Relaxed structures: MnFe6Pt3Ni4

The amount of Co in MnFe6Pt3Ni4 was varied, by putting it in place of one Fe atom (site 4 of 6) in cells of 28 and 14 atoms. In each cell the atoms and the lattice relaxed.

MnFe6Pt3Ni4 (P4mm), spin-polarized, relaxed in PBEsol (our DFT code):
{"group": "P4mm", "cell": {"a": 2.618, "c": 24.721}, "sites": [["Fe", "1a", 0, 0, 0.0139], ["Fe", "1a", 0, 0, 0.2834], ["Fe", "1a", 0, 0, 0.4173], ["Fe", "1a", 0, 0, 0.5713], ["Fe", "1a", 0, 0, 0.7057], ["Fe", "1a", 0, 0, 0.8598], ["Mn", "1a", 0, 0, 0.1486], ["Ni", "1b", 0.5, 0.5, 0.0808], ["Ni", "1b", 0.5, 0.5, 0.2169], ["Ni", "1b", 0.5, 0.5, 0.3498], ["Ni", "1b", 0.5, 0.5, 0.6384], ["Pt", "1b", 0.5, 0.5, 0.4942], ["Pt", "1b", 0.5, 0.5, 0.7828], ["Pt", "1b", 0.5, 0.5, 0.937]]}

MnFe6Pt3Ni4 (P4mm), spin-polarized, relaxed in OFR2 (VASP):
{"group": "P4mm", "cell": {"a": 2.63, "c": 24.758}, "sites": [["Fe", "1a", 0, 0, 0.0141], ["Fe", "1a", 0, 0, 0.2833], ["Fe", "1a", 0, 0, 0.4171], ["Fe", "1a", 0, 0, 0.5713], ["Fe", "1a", 0, 0, 0.7056], ["Fe", "1a", 0, 0, 0.86], ["Mn", "1a", 0, 0, 0.1487], ["Ni", "1b", 0.5, 0.5, 0.0809], ["Ni", "1b", 0.5, 0.5, 0.217], ["Ni", "1b", 0.5, 0.5, 0.3495], ["Ni", "1b", 0.5, 0.5, 0.6384], ["Pt", "1b", 0.5, 0.5, 0.4942], ["Pt", "1b", 0.5, 0.5, 0.7827], ["Pt", "1b", 0.5, 0.5, 0.9372]]}

MnFe6Pt3Ni4 (P4mm), spin-polarized, relaxed in HSE06 (our DFT code):
{"group": "P4mm", "cell": {"a": 2.732, "c": 24.418}, "sites": [["Fe", "1a", 0, 0, 0.0147], ["Fe", "1a", 0, 0, 0.2825], ["Fe", "1a", 0, 0, 0.4172], ["Fe", "1a", 0, 0, 0.5706], ["Fe", "1a", 0, 0, 0.7061], ["Fe", "1a", 0, 0, 0.8603], ["Mn", "1a", 0, 0, 0.1488], ["Ni", "1b", 0.5, 0.5, 0.0821], ["Ni", "1b", 0.5, 0.5, 0.2177], ["Ni", "1b", 0.5, 0.5, 0.3469], ["Ni", "1b", 0.5, 0.5, 0.6385], ["Pt", "1b", 0.5, 0.5, 0.494], ["Pt", "1b", 0.5, 0.5, 0.7825], ["Pt", "1b", 0.5, 0.5, 0.9381]]}

MnFe6Pt3Ni4 (P4mm), spin-polarized, relaxed in vdW-DF-C09 (SIESTA):
{"group": "P4mm", "cell": {"a": 2.625, "c": 24.692}, "sites": [["Fe", "1a", 0, 0, 0.0148], ["Fe", "1a", 0, 0, 0.2832], ["Fe", "1a", 0, 0, 0.4167], ["Fe", "1a", 0, 0, 0.5713], ["Fe", "1a", 0, 0, 0.705], ["Fe", "1a", 0, 0, 0.8599], ["Mn", "1a", 0, 0, 0.149], ["Ni", "1b", 0.5, 0.5, 0.0815], ["Ni", "1b", 0.5, 0.5, 0.2169], ["Ni", "1b", 0.5, 0.5, 0.3497], ["Ni", "1b", 0.5, 0.5, 0.6381], ["Pt", "1b", 0.5, 0.5, 0.494], ["Pt", "1b", 0.5, 0.5, 0.7824], ["Pt", "1b", 0.5, 0.5, 0.9374]]}

Co substituting for Fe (site 4 of 6) in MnFe6Pt3Ni4 (P4mm), 8.33% Co, spin-polarized, relaxed in r2SCAN (our DFT code):
28
Lattice="-2.6676 2.6676 0 -2.6676 -2.6676 0 2.6676 0 24.6804" pbc="T T T"
Fe -2.668 0 0.354
Fe 0 0 0.354
Ni -1.334 -1.334 2.004
Ni -1.334 1.334 2.004
Mn -2.668 0 3.681
Mn 0 0 3.681
Ni -1.334 -1.334 5.372
Ni -1.334 1.334 5.372
Fe -2.668 0 6.993
Fe 0 0 6.993
Ni -1.334 -1.334 8.617
Ni -1.334 1.334 8.617
Fe -2.668 0 10.3
Fe 0 0 10.299
Pt -1.334 -1.334 12.204
Pt -1.334 1.334 12.204
Fe -2.668 0 14.099
Co 0 0 14.082
Ni -1.334 -1.334 15.737
Ni -1.334 1.334 15.737
Fe -2.668 0 17.407
Fe 0 0 17.404
Pt -1.334 -1.334 19.308
Pt -1.334 1.334 19.308
Fe -2.668 0 21.222
Fe 0 0 21.221
Pt -1.334 -1.334 23.136
Pt -1.334 1.334 23.136

Co substituting for Fe (site 4 of 6) in MnFe6Pt3Ni4 (P4mm), 8.33% Co, spin-polarized, relaxed in PBEsol (our DFT code):
28
Lattice="-2.616 2.616 0 -2.616 -2.616 0 2.616 0 24.7072" pbc="T T T"
Fe -2.616 0 0.337
Fe 0 0 0.337
Ni -1.308 -1.308 1.992
Ni -1.308 1.308 1.992
Mn -2.616 0 3.672
Mn 0 0 3.672
Ni -1.308 -1.308 5.36
Ni -1.308 1.308 5.36
Fe -2.616 0 7.008
Fe 0 0 7.008
Ni -1.308 -1.308 8.658
Ni -1.308 1.308 8.658
Fe -2.616 0 10.326
Fe 0 0 10.322
Pt -1.308 -1.308 12.233
Pt -1.308 1.308 12.233
Fe -2.616 0 14.123
Co 0 0 14.115
Ni -1.308 -1.308 15.756
Ni -1.308 1.308 15.756
Fe -2.616 0 17.43
Fe 0 0 17.43
Pt -1.308 -1.308 19.33
Pt -1.308 1.308 19.33
Fe -2.616 0 21.236
Fe 0 0 21.236
Pt -1.308 -1.308 23.142
Pt -1.308 1.308 23.142

Co substituting for Fe (site 4 of 6) in MnFe6Pt3Ni4 (P4mm), 16.7% Co, spin-polarized, relaxed in r2SCAN (our DFT code) (doubtful):
14
Lattice="2.663 0 0 0 2.663 0 0 0 24.696" pbc="T T T"
Fe 0 0 0.344
Ni 1.332 1.332 1.995
Mn 0 0 3.681
Ni 1.332 1.332 5.38
Fe 0 0 7.008
Ni 1.332 1.332 8.642
Fe 0 0 10.328
Pt 1.332 1.332 12.247
Co 0 0 14.106
Ni 1.332 1.332 15.716
Fe 0 0 17.406
Pt 1.332 1.332 19.309
Fe 0 0 21.223
Pt 1.332 1.332 23.139

Co substituting for Fe (site 4 of 6) in MnFe6Pt3Ni4 (P4mm), 16.7% Co, spin-polarized, relaxed in PBEsol (our DFT code):
14
Lattice="2.6133 0 0 0 2.6133 0 0 0 24.7043" pbc="T T T"
Fe 0 0 0.338
Ni 1.307 1.307 1.996
Mn 0 0 3.677
Ni 1.307 1.307 5.368
Fe 0 0 7.017
Ni 1.307 1.307 8.666
Fe 0 0 10.332
Pt 1.307 1.307 12.248
Co 0 0 14.113
Ni 1.307 1.307 15.729
Fe 0 0 17.414
Pt 1.307 1.307 19.315
Fe 0 0 21.226
Pt 1.307 1.307 23.138

Co substituting for Fe (site 4 of 6) in MnFe6Pt3Ni4 (P4mm), 16.7% Co, spin-polarized, relaxed in HSE06 (our DFT code) (doubtful: it relaxed to a cell whose proportions differ from the given one's by over 8%):
14
Lattice="2.8023 0 0 0 2.8023 0 0 0 23.355" pbc="T T T"
Fe 0 0 0.321
Ni 1.401 1.401 1.751
Mn 0 0 3.503
Ni 1.401 1.401 5.233
Fe 0 0 6.66
Ni 1.401 1.401 8.082
Fe 0 0 9.817
Pt 1.401 1.401 11.613
Co 0 0 13.375
Ni 1.401 1.401 14.929
Fe 0 0 16.401
Pt 1.401 1.401 18.123
Fe 0 0 20.035
Pt 1.401 1.401 21.965

Co substituting for Fe (site 4 of 6) in MnFe6Pt3Ni4 (P4mm), 16.7% Co, spin-polarized, relaxed in vdW-DF-C09 (SIESTA):
14
Lattice="2.621 0 0 0 2.621 0 0 0 24.685" pbc="T T T"
Fe 0 0 0.366
Ni 1.31 1.31 2.015
Mn 0 0 3.685
Ni 1.31 1.31 5.365
Fe 0 0 7.008
Ni 1.31 1.31 8.65
Fe 0 0 10.304
Pt 1.31 1.31 12.223
Co 0 0 14.091
Ni 1.31 1.31 15.702
Fe 0 0 17.388
Pt 1.31 1.31 19.299
Fe 0 0 21.218
Pt 1.31 1.31 23.137
